Relaxed structures: HgCdSTe

One point defect at a time was put into HgCdSTe: Te vacancy (next to 4 Hg); Hg vacancy. The perfect cell has 32 atoms. Its lattice was held, and the atoms relaxed.

A neutral Te vacancy (next to 4 Hg) in HgCdSTe (P-4m2), 32-atom cell, relaxed in r2SCAN:
31
Lattice="0 8.8506 0 -8.8506 0 0 4.4253 4.4253 12.3772" pbc="T T T"
Te -4.425 0.128 0.054
Te -4.425 4.473 0.055
Cd 0 6.721 1.641
Cd -4.425 6.715 1.701
Cd -4.425 2.318 1.845
Cd 0 2.25 1.778
S -6.668 2.351 3.146
S -2.182 2.351 3.146
S -6.658 6.786 3.076
S -2.192 6.786 3.076
Hg -6.295 9.016 4.302
Hg -2.555 9.016 4.302
Hg -6.678 4.869 4.766
Hg -2.172 4.869 4.766
Te -4.425 4.192 6.239
Hg 0 8.828 6.164
Te 0 4.109 6.279
Te -4.425 9.082 6.366
Hg -4.425 6.579 7.579
Hg 0 6.173 8.108
Hg -4.425 11.145 8.999
S -2.215 6.713 9.257
S 2.216 6.713 9.257
S -2.076 11.124 9.267
S 2.077 11.124 9.267
Cd -2.166 4.487 10.636
Cd 2.166 4.487 10.636
Cd -2.167 8.926 10.641
Cd 2.168 8.926 10.641
Te -4.425 4.528 12.334
Te -4.425 8.877 12.372

A neutral Te vacancy (next to 4 Hg) in HgCdSTe (P-4m2), 32-atom cell, relaxed in PBE:
31
Lattice="0 8.9203 0 -8.9203 0 0 4.4602 4.4602 12.5705" pbc="T T T"
Te -4.46 0.112 0.046
Te -4.46 4.498 0.047
Te 0 4.476 0.003
Cd -4.46 6.755 1.709
Cd 0 6.762 1.665
Cd -4.46 2.322 1.843
Cd 0 2.264 1.805
S -6.703 6.815 3.113
S -2.216 6.815 3.113
S -6.711 2.36 3.176
S -2.208 2.36 3.176
Hg -6.338 9.064 4.333
Hg -2.581 9.064 4.333
Hg -6.717 4.877 4.829
Hg -2.202 4.877 4.829
Hg 0 9.108 6.287
Te -4.46 4.243 6.36
Te 0 4.172 6.378
Te -4.46 9.187 6.428
Hg -4.46 6.675 7.686
Hg 0 6.224 8.266
Hg -4.46 11.228 9.133
S -2.238 6.755 9.419
S 2.238 6.755 9.419
S -2.103 11.205 9.441
S 2.104 11.205 9.441
Cd -2.195 4.519 10.825
Cd 2.196 4.519 10.825
Cd -2.191 8.983 10.823
Cd 2.192 8.983 10.823
Te -4.46 4.556 12.547

A neutral Hg vacancy in HgCdSTe (P-4m2), 32-atom cell, relaxed in r2SCAN:
{"group": "Imm2", "cell": {"a": 8.851, "b": 8.851, "c": 24.754}, "sites": [["Cd", "2a", 0, 0, 0.4333], ["Cd", "2a", 0, 0, 0.9284], ["Cd", "2b", 0, 0.5, 0.431], ["Cd", "2b", 0, 0.5, 0.9302], ["Cd", "8e", 0.2449, 0.2505, 0.0731], ["Hg", "2a", 0, 0, 0.1903], ["Hg", "2a", 0, 0, 0.6416], ["Hg", "2b", 0, 0.5, 0.6876], ["Hg", "8e", 0.2421, 0.2465, 0.3176], ["S", "4c", 0.2353, 0.5, 0.1281], ["S", "4c", 0.2474, 0, 0.3759], ["S", "4c", 0.2483, 0.5, 0.3762], ["S", "4c", 0.2491, 0, 0.1282], ["Te", "4d", 0, 0.231, 0.7502], ["Te", "4d", 0, 0.2483, 0.9999], ["Te", "4d", 0, 0.2519, 0.5029], ["Te", "4d", 0, 0.281, 0.2458]]}

A neutral Hg vacancy in HgCdSTe (P-4m2), 32-atom cell, relaxed in PBE:
{"group": "Imm2", "cell": {"a": 8.92, "b": 8.92, "c": 25.141}, "sites": [["Cd", "2a", 0, 0, 0.4331], ["Cd", "2a", 0, 0, 0.9293], ["Cd", "2b", 0, 0.5, 0.4311], ["Cd", "2b", 0, 0.5, 0.9307], ["Cd", "8e", 0.2459, 0.2505, 0.0725], ["Hg", "2a", 0, 0, 0.1897], ["Hg", "2a", 0, 0, 0.6428], ["Hg", "2b", 0, 0.5, 0.6872], ["Hg", "8e", 0.2431, 0.2469, 0.3179], ["S", "4c", 0.2363, 0.5, 0.1273], ["S", "4c", 0.2481, 0, 0.3762], ["S", "4c", 0.2489, 0.5, 0.3767], ["S", "4c", 0.2492, 0, 0.1277], ["Te", "4d", 0, 0.2308, 0.7502], ["Te", "4d", 0, 0.2485, 0.0002], ["Te", "4d", 0, 0.2519, 0.5024], ["Te", "4d", 0, 0.2806, 0.2466]]}
